Relaxed structures: Ga3In3P2Sb4

Biaxial strain was applied to Ga3In3P2Sb4 in the (001) plane. Positive strain is tensile. Indices refer to the conventional cell of the ordered crystal (Cm). The atoms and the rest of the lattice relaxed, so that the only stress is the imposed one.

Ga3In3P2Sb4 (Cm), relaxed in PBEsol (VASP):
{"group": "Cm", "cell": {"a": 7.417, "b": 12.948, "c": 7.487, "beta": 108.96}, "sites": [["Ga", "2a", 0.0003, 0.5, 0.4943], ["Ga", "4b", 0.4851, 0.1777, 0.9846], ["In", "2a", 0.0155, 0, 0.9888], ["In", "4b", 0.0088, 0.1709, 0.5274], ["P", "4b", 0.1359, 0.1749, 0.888], ["Sb", "2a", 0.1076, 0.5, 0.8644], ["Sb", "2a", 0.1348, 0, 0.3826], ["Sb", "4b", 0.1161, 0.3384, 0.3599]]}

Ga3In3P2Sb4 (Cm), -3% biaxial strain in the (001) plane, relaxed in PBEsol (VASP):
{"group": "Cm", "cell": {"a": 7.194, "b": 12.56, "c": 7.585, "beta": 108.17}, "sites": [["Ga", "2a", 0.0013, 0.5, 0.4952], ["Ga", "4b", 0.4864, 0.1772, 0.9867], ["In", "2a", 0.0155, 0, 0.9933], ["In", "4b", 0.0107, 0.1717, 0.5341], ["P", "4b", 0.1355, 0.1749, 0.8866], ["Sb", "2a", 0.105, 0.5, 0.8587], ["Sb", "2a", 0.131, 0, 0.379], ["Sb", "4b", 0.116, 0.3376, 0.3546]]}

Ga3In3P2Sb4 (Cm), -3% biaxial strain in the (001) plane, relaxed in r2SCAN (VASP):
{"group": "Cm", "cell": {"a": 7.228, "b": 12.623, "c": 7.605, "beta": 108.13}, "sites": [["Ga", "2a", 0.0006, 0.5, 0.4949], ["Ga", "4b", 0.4867, 0.177, 0.9869], ["In", "2a", 0.016, 0, 0.9931], ["In", "4b", 0.0101, 0.1715, 0.5331], ["P", "4b", 0.1359, 0.1752, 0.8865], ["Sb", "2a", 0.1057, 0.5, 0.8588], ["Sb", "2a", 0.1315, 0, 0.3793], ["Sb", "4b", 0.1154, 0.3378, 0.3554]]}

Ga3In3P2Sb4 (Cm), -1.5% biaxial strain in the (001) plane, relaxed in PBEsol (VASP):
{"group": "Cm", "cell": {"a": 7.305, "b": 12.754, "c": 7.532, "beta": 108.53}, "sites": [["Ga", "2a", 0.0007, 0.5, 0.4948], ["Ga", "4b", 0.4857, 0.1775, 0.9857], ["In", "2a", 0.0154, 0, 0.9908], ["In", "4b", 0.0098, 0.1713, 0.5306], ["P", "4b", 0.1358, 0.1749, 0.8873], ["Sb", "2a", 0.1063, 0.5, 0.8617], ["Sb", "2a", 0.133, 0, 0.3807], ["Sb", "4b", 0.1161, 0.3381, 0.3574]]}

Ga3In3P2Sb4 (Cm), -1.5% biaxial strain in the (001) plane, relaxed in r2SCAN (VASP):
{"group": "Cm", "cell": {"a": 7.34, "b": 12.818, "c": 7.56, "beta": 108.54}, "sites": [["Ga", "2a", 0.0001, 0.5, 0.4948], ["Ga", "4b", 0.4862, 0.1774, 0.9861], ["In", "2a", 0.016, 0, 0.9907], ["In", "4b", 0.0091, 0.1711, 0.5298], ["P", "4b", 0.1362, 0.1752, 0.8871], ["Sb", "2a", 0.1068, 0.5, 0.8618], ["Sb", "2a", 0.1333, 0, 0.3808], ["Sb", "4b", 0.1154, 0.3382, 0.358]]}

Ga3In3P2Sb4 (Cm), +1.5% biaxial strain in the (001) plane, relaxed in PBEsol (VASP):
{"group": "Cm", "cell": {"a": 7.528, "b": 13.143, "c": 7.445, "beta": 109.38}, "sites": [["Ga", "2a", 0.0002, 0.5, 0.5065], ["Ga", "4b", 0.0154, 0.3222, 0.0165], ["In", "2a", 0.4847, 0.5, 0.013], ["In", "4b", 0.4921, 0.3295, 0.4753], ["P", "4b", 0.3639, 0.3252, 0.1112], ["Sb", "2a", 0.3636, 0.5, 0.6156], ["Sb", "2a", 0.3913, 0, 0.1331], ["Sb", "4b", 0.3837, 0.1614, 0.6379]]}

Ga3In3P2Sb4 (Cm), +1.5% biaxial strain in the (001) plane, relaxed in r2SCAN (VASP):
{"group": "Cm", "cell": {"a": 7.564, "b": 13.209, "c": 7.48, "beta": 109.38}, "sites": [["Ga", "2a", 0.4997, 0, 0.4928], ["Ga", "4b", 0.4849, 0.1775, 0.9842], ["In", "2a", 0.0154, 0, 0.9877], ["In", "4b", 0.0077, 0.1704, 0.5243], ["P", "4b", 0.136, 0.1752, 0.8884], ["Sb", "2a", 0.1086, 0.5, 0.8659], ["Sb", "2a", 0.1369, 0, 0.3849], ["Sb", "4b", 0.1161, 0.3386, 0.3626]]}

Ga3In3P2Sb4 (Cm), +3% biaxial strain in the (001) plane, relaxed in PBEsol (VASP):
{"group": "Cm", "cell": {"a": 7.639, "b": 13.337, "c": 7.396, "beta": 109.82}, "sites": [["Ga", "2a", 0.4993, 0, 0.4926], ["Ga", "4b", 0.484, 0.178, 0.9819], ["In", "2a", 0.0153, 0, 0.9848], ["In", "4b", 0.0068, 0.1702, 0.5219], ["P", "4b", 0.1364, 0.1748, 0.8899], ["Sb", "2a", 0.1103, 0.5, 0.87], ["Sb", "2a", 0.1379, 0, 0.3865], ["Sb", "4b", 0.1164, 0.3387, 0.3644]]}

Ga3In3P2Sb4 (Cm), +3% biaxial strain in the (001) plane, relaxed in r2SCAN (VASP):
{"group": "Cm", "cell": {"a": 7.676, "b": 13.404, "c": 7.437, "beta": 109.8}, "sites": [["Ga", "2a", 0.4984, 0, 0.4913], ["Ga", "4b", 0.4848, 0.1776, 0.9835], ["In", "2a", 0.0153, 0, 0.986], ["In", "4b", 0.0066, 0.1702, 0.5213], ["P", "4b", 0.1363, 0.1751, 0.8891], ["Sb", "2a", 0.1098, 0.5, 0.8679], ["Sb", "2a", 0.1383, 0, 0.387], ["Sb", "4b", 0.1164, 0.3388, 0.365]]}

Ga3In3P2Sb4 (Cm), +3% biaxial strain in the (001) plane, other dimensions held, relaxed in PBEsol (VASP):
{"group": "Cm", "cell": {"a": 7.639, "b": 13.337, "c": 7.511, "beta": 109.48}, "sites": [["Ga", "2a", 0.0005, 0.5, 0.5067], ["Ga", "4b", 0.0155, 0.3221, 0.0165], ["In", "2a", 0.4847, 0.5, 0.0129], ["In", "4b", 0.4923, 0.3297, 0.4763], ["P", "4b", 0.3643, 0.3253, 0.1118], ["Sb", "2a", 0.3627, 0.5, 0.6148], ["Sb", "2a", 0.3907, 0, 0.1329], ["Sb", "4b", 0.3835, 0.1615, 0.6366]]}

Ga3In3P2Sb4 (Cm), +3% biaxial strain in the (001) plane, other dimensions held, relaxed in r2SCAN (VASP):
{"group": "Cm", "cell": {"a": 7.676, "b": 13.404, "c": 7.545, "beta": 109.49}, "sites": [["Ga", "2a", 0.001, 0.5, 0.5078], ["Ga", "4b", 0.0148, 0.3225, 0.0156], ["In", "2a", 0.4845, 0.5, 0.0119], ["In", "4b", 0.4926, 0.3297, 0.4768], ["P", "4b", 0.3643, 0.325, 0.1123], ["Sb", "2a", 0.3624, 0.5, 0.6143], ["Sb", "2a", 0.3909, 0, 0.1343], ["Sb", "4b", 0.3838, 0.1614, 0.6361]]}
